Relaxed structures: Ta3Sn

In Ta3Sn, one Sn atom in 8 was replaced by Cr, Mo or W. All runs used one cell of 32 atoms, in which the atoms and the lattice relaxed.

Cr substituting for Sn in Ta3Sn (Pm-3n), 1 in 8, relaxed in r2SCAN:
{"group": "Im-3", "cell": {"a": 10.543}, "sites": [["Cr", "2a", 0, 0, 0], ["Sn", "6b", 0, 0, 0.5], ["Sn", "8c", 0.25, 0.25, 0.25], ["Ta", "24g", 0, 0.1228, 0.242], ["Ta", "24g", 0, 0.3751, 0.2479]]}

Cr substituting for Sn in Ta3Sn (Pm-3n), 1 in 8, relaxed in PBEsol:
{"group": "Im-3", "cell": {"a": 10.478}, "sites": [["Cr", "2a", 0, 0, 0], ["Sn", "6b", 0, 0, 0.5], ["Sn", "8c", 0.25, 0.25, 0.25], ["Ta", "24g", 0, 0.123, 0.2417], ["Ta", "24g", 0, 0.3754, 0.248]]}

Cr substituting for Sn in Ta3Sn (Pm-3n), 1 in 8, relaxed in HSE06:
{"group": "Im-3", "cell": {"a": 10.54}, "sites": [["Cr", "2a", 0, 0, 0], ["Sn", "6b", 0, 0, 0.5], ["Sn", "8c", 0.25, 0.25, 0.25], ["Ta", "24g", 0, 0.1228, 0.2414], ["Ta", "24g", 0, 0.375, 0.2477]]}

Mo substituting for Sn in Ta3Sn (Pm-3n), 1 in 8, relaxed in r2SCAN:
{"group": "Im-3", "cell": {"a": 10.564}, "sites": [["Mo", "2a", 0, 0, 0], ["Sn", "6b", 0, 0, 0.5], ["Sn", "8c", 0.25, 0.25, 0.25], ["Ta", "24g", 0, 0.1234, 0.2458], ["Ta", "24g", 0, 0.3754, 0.2478]]}

Mo substituting for Sn in Ta3Sn (Pm-3n), 1 in 8, relaxed in PBEsol:
{"group": "Im-3", "cell": {"a": 10.497}, "sites": [["Mo", "2a", 0, 0, 0], ["Sn", "6b", 0, 0, 0.5], ["Sn", "8c", 0.25, 0.25, 0.25], ["Ta", "24g", 0, 0.1235, 0.2455], ["Ta", "24g", 0, 0.3755, 0.2479]]}

Mo substituting for Sn in Ta3Sn (Pm-3n), 1 in 8, relaxed in HSE06:
{"group": "Im-3", "cell": {"a": 10.562}, "sites": [["Mo", "2a", 0, 0, 0], ["Sn", "6b", 0, 0, 0.5], ["Sn", "8c", 0.25, 0.25, 0.25], ["Ta", "24g", 0, 0.1232, 0.2452], ["Ta", "24g", 0, 0.3753, 0.2474]]}

W substituting for Sn in Ta3Sn (Pm-3n), 1 in 8, relaxed in r2SCAN:
{"group": "Im-3", "cell": {"a": 10.565}, "sites": [["Sn", "6b", 0, 0, 0.5], ["Sn", "8c", 0.25, 0.25, 0.25], ["Ta", "24g", 0, 0.1233, 0.2453], ["Ta", "24g", 0, 0.3756, 0.2478], ["W", "2a", 0, 0, 0]]}

W substituting for Sn in Ta3Sn (Pm-3n), 1 in 8, relaxed in PBEsol:
{"group": "Im-3", "cell": {"a": 10.499}, "sites": [["Sn", "6b", 0, 0, 0.5], ["Sn", "8c", 0.25, 0.25, 0.25], ["Ta", "24g", 0, 0.1235, 0.2452], ["Ta", "24g", 0, 0.3757, 0.248], ["W", "2a", 0, 0, 0]]}

W substituting for Sn in Ta3Sn (Pm-3n), 1 in 8, relaxed in HSE06:
{"group": "Im-3", "cell": {"a": 10.565}, "sites": [["Sn", "6b", 0, 0, 0.5], ["Sn", "8c", 0.25, 0.25, 0.25], ["Ta", "24g", 0, 0.1233, 0.2449], ["Ta", "24g", 0, 0.3755, 0.2476], ["W", "2a", 0, 0, 0]]}

W substituting for Sn in Ta3Sn (Pm-3n), 1 in 8, relaxed in HISS:
{"group": "Im-3", "cell": {"a": 10.545}, "sites": [["Sn", "6b", 0, 0, 0.5], ["Sn", "8c", 0.25, 0.25, 0.25], ["Ta", "24g", 0, 0.1232, 0.2451], ["Ta", "24g", 0, 0.3754, 0.2477], ["W", "2a", 0, 0, 0]]}
